Relaxed structures: K5AuPAs

One point defect at a time was put into K5AuPAs: Au-on-P antisite; As vacancy; Au vacancy. The perfect cell has 32 atoms. Its lattice was held, and the atoms relaxed.

K5AuPAs (P63mc), relaxed in LDA (GPAW):
{"group": "P6_3mc", "cell": {"a": 5.517, "c": 18.577}, "sites": [["As", "2b", "1/3", "2/3", 0.3786], ["Au", "2b", "1/3", "2/3", 0.2449], ["K", "2a", 0, 0, 0.1456], ["K", "2a", 0, 0, 0.352], ["K", "2b", "1/3", "2/3", 0.5515], ["K", "2b", "1/3", "2/3", 0.7559], ["K", "2b", "1/3", "2/3", 0.9527], ["P", "2b", "1/3", "2/3", 0.1187]]}

A neutral Au-on-P antisite in K5AuPAs (P63mc), 32-atom cell, relaxed in LDA (GPAW):
32
Lattice="5.517 0 0 -2.7585 4.7779 0 0 0 37.1541" pbc="T T T"
K 2.759 1.593 0.731
Au 0 3.185 2.221
K 0 0 2.822
K 2.759 1.593 4.734
Au 0 3.185 4.86
K 0 0 6.685
As 0 3.185 7.292
K 2.759 1.593 8.541
K 0 3.185 10.452
P 2.759 1.593 11.593
K 0 0 12.085
Au 2.759 1.593 13.927
K 0 3.185 14.164
K 0 0 15.923
As 2.759 1.593 16.399
K 0 3.185 17.731
K 2.759 1.593 19.565
P 0 3.185 20.755
K 0 0 21.259
Au 0 3.185 23.09
K 2.759 1.593 23.295
K 0 0 25.086
As 0 3.185 25.56
K 2.759 1.593 26.882
K 0 3.185 28.722
P 2.759 1.593 29.911
K 0 0 30.43
Au 2.759 1.593 32.245
K 0 3.185 32.45
K 0 0 34.296
As 2.759 1.593 34.716
K 0 3.185 36.047

A neutral As vacancy in K5AuPAs (P63mc), 32-atom cell, spin-polarized, relaxed in LDA (GPAW):
31
Lattice="5.517 0 0 -2.7585 4.7779 0 0 0 37.1541" pbc="T T T"
K 2.759 1.593 0.959
P 0 3.185 2.217
K 0 0 2.697
Au 0 3.185 4.557
K 2.759 1.593 4.757
K 0 0 6.536
As 0 3.185 7.04
K 2.759 1.593 8.451
K 0 3.185 10.17
P 2.759 1.593 11.715
K 0 0 11.907
K 0 3.185 13.564
Au 2.759 1.593 14.143
K 0 0 15.599
K 0 3.185 17.684
K 2.759 1.593 19.661
P 0 3.185 20.754
K 0 0 21.265
Au 0 3.185 23.098
K 2.759 1.593 23.453
K 0 0 25.14
As 0 3.185 25.586
K 2.759 1.593 27.023
K 0 3.185 28.831
P 2.759 1.593 30.08
K 0 0 30.589
Au 2.759 1.593 32.424
K 0 3.185 32.636
K 0 0 34.425
As 2.759 1.593 34.906
K 0 3.185 36.286

A neutral Au vacancy in K5AuPAs (P63mc), 32-atom cell, spin-polarized, relaxed in LDA (GPAW):
31
Lattice="5.517 0 0 -2.7585 4.7779 0 0 0 37.1541" pbc="T T T"
K 2.759 1.593 0.997
P 0 3.185 2.248
K 0 0 2.781
Au 0 3.185 4.592
K 2.759 1.593 4.868
K 0 0 6.637
As 0 3.185 7.079
K 2.759 1.593 8.542
K 0 3.185 10.343
P 2.759 1.593 11.704
K 0 0 12.016
K 0 3.185 13.958
K 0 0 15.903
As 2.759 1.593 16.111
K 0 3.185 17.581
K 2.759 1.593 19.426
P 0 3.185 20.725
K 0 0 21.193
Au 0 3.185 23.071
K 2.759 1.593 23.239
K 0 0 25.044
As 0 3.185 25.556
K 2.759 1.593 26.95
K 0 3.185 28.796
P 2.759 1.593 30.061
K 0 0 30.567
Au 2.759 1.593 32.408
K 0 3.185 32.626
K 0 0 34.411
As 2.759 1.593 34.896
K 0 3.185 36.303
